Magnetic moments of LiAlMnO4 (Pnma)

The starting structure is Materials Project mp-770386.

VASP relaxed the atoms and the lattice in PBE+U, with PBE PAW potentials (Li_sv, O, Al, Mn_pv), a 520 eV cutoff, Gaussian smearing of 0.05 eV, U = 3.9 eV on Mn d and 3×8×2 k-points along the computed cell's own vectors. r2SCAN was run once at that geometry, with no U, from the same starting spins. The spins are collinear and spin–orbit coupling is left out, so no moment has an orbital part. An atom's moment is the part within a sphere round it, so the atoms' moments needn't add up to the cell's. In a test, such moments on V to Ni lay typically 0.2 to 0.4 μB from measured ordered moments. In a test, a search of spin orders like the one below ended with antiparallel spins for three in four known antiferromagnets, and with parallel ones for seven in eight ferromagnets.

Computing times, on virtual CPUs of a shared Intel Xeon server
Method | k-points | Work | Runs | Total CPU time
PBE+U (VASP) | 3×8×2 | 1 cell of 28 atoms, relaxed | 4 | 98 min
r2SCAN (VASP) | 3×8×2 | 1 cell of 28 atoms, fixed geometry | 1 | 55 min
A total includes any relaxation, mostly from another method's geometry, and further runs for band edges, spin states, other properties or references, whose cells and meshes can differ.

The PBE+U formation energy is against the pure elements, each relaxed by the same method but with no U on Mn. It includes the fitted corrections of Wang et al. (2021) that the Materials Project uses: −0.687 eV for each O and −1.668 eV for each Mn. In a test on known compounds, such values lay typically 0.05 eV per atom from measured enthalpies, and over 0.18 in one case of ten. It doesn't show whether the crystal is stable against other compounds.

The crystal is orthorhombic, Pnma (No. 62), with a = 9.356 Å, b = 2.867 Å, c = 10.015 Å. These and the sites are of the conventional cell, and the computed one has 28 atoms.

Element | Site | Position | Spin moment in PBE+U (μB) | Spin moment in r2SCAN (μB)
Li | 4c | 0.0801, 1/4, 0.6247 | 0.00 | 0.00
O | 4c | 0.1040, 1/4, 0.9636 | −0.04 | −0.01
O | 4c | 0.1322, 1/4, 0.4388 | −0.05 | 0.03
O | 4c | 0.0814, 3/4, 0.2174 | −0.02 | 0.01
O | 4c | 0.3335, 1/4, 0.2579 | −0.05 | 0.00
Al | 4c | 0.0014, 1/4, 0.1272 | 0.01 | 0.01
Mn | 4c | 0.2255, 3/4, 0.3496 | 3.11 | 2.89

Net spin moment of the 28-atom cell: PBE+U gives 12.00 μB, r2SCAN gives 12.00 μB
Formation energy: PBE+U gives −2.547 eV/atom
Volume: PBE+U gives 9.60 Å³ per atom

In PBE+U the state given has parallel spins, and a gap at the computed k-points. Its spins started with sizes of 5 μB on Mn. The crystal was first relaxed from a start with parallel spins, and two other patterns of signs were then tried at that geometry. The first state is the one given. The nearest other had antiparallel spins that don't cancel, with a net moment of 6.00 μB for this cell, and lay 3 meV per atom of Mn above it. So small a difference leaves the true order open. The relaxation kept the symmetry of the atoms and their starting spins. Any distortions of under 0.02 Å were then averaged out.